Relaxed structures: CdSe

In CdSe, every Cd atom was replaced by Mg, Zn or Hg. Each began in the structure of CdSe, and the atoms and the lattice relaxed within its symmetry.

HgSe (F-43m), held on the lattice of CdSe, relaxed in PBEsol (VASP):
{"group": "F-43m", "cell": {"a": 6.09}, "sites": [["Hg", "4a", 0, 0, 0], ["Se", "4d", 0.25, 0.25, 0.75]]}

HgSe (F-43m), held on the lattice of CdSe, relaxed in r2SCAN (VASP):
{"group": "F-43m", "cell": {"a": 6.138}, "sites": [["Hg", "4a", 0, 0, 0], ["Se", "4d", 0.25, 0.25, 0.75]]}

HgSe (F-43m), held on the lattice of CdSe, relaxed in LDA (CP2K):
{"group": "F-43m", "cell": {"a": 6.04}, "sites": [["Hg", "4a", 0, 0, 0], ["Se", "4d", 0.25, 0.25, 0.75]]}
